Relaxed structures: AgAuGa2S4

In AgAuGa2S4, every Ga atom was replaced by Al, Fe or In. Each began in the structure of AgAuGa2S4, and the atoms and the lattice relaxed within its symmetry.

AgAuGa2S4 (P2221), unstable to distortion according to a learned potential, relaxed in PBEsol (VASP):
{"group": "P222_1", "cell": {"a": 5.6, "b": 10.567, "c": 5.625}, "sites": [["Ag", "2c", 0, 0.1227, 0.25], ["Au", "2d", 0.5, 0.3653, 0.25], ["Ga", "2c", 0, 0.3788, 0.75], ["Ga", "2d", 0.5, 0.1264, 0.75], ["S", "2a", 0.2831, 0, 0.5], ["S", "2b", 0.2282, 0.5, 0.5], ["S", "4e", 0.2477, 0.2509, 0.9694]]}

AgAuAl2S4 (P2221), held on the lattice of AgAuGa2S4, relaxed in PBEsol (VASP):
{"group": "P222_1", "cell": {"a": 5.6, "b": 10.566, "c": 5.625}, "sites": [["Ag", "2c", 0, 0.1222, 0.25], ["Al", "2c", 0, 0.3798, 0.75], ["Al", "2d", 0.5, 0.1267, 0.75], ["Au", "2d", 0.5, 0.3612, 0.25], ["S", "2a", 0.2897, 0, 0.5], ["S", "2b", 0.2231, 0.5, 0.5], ["S", "4e", 0.2465, 0.2508, 0.9626]]}
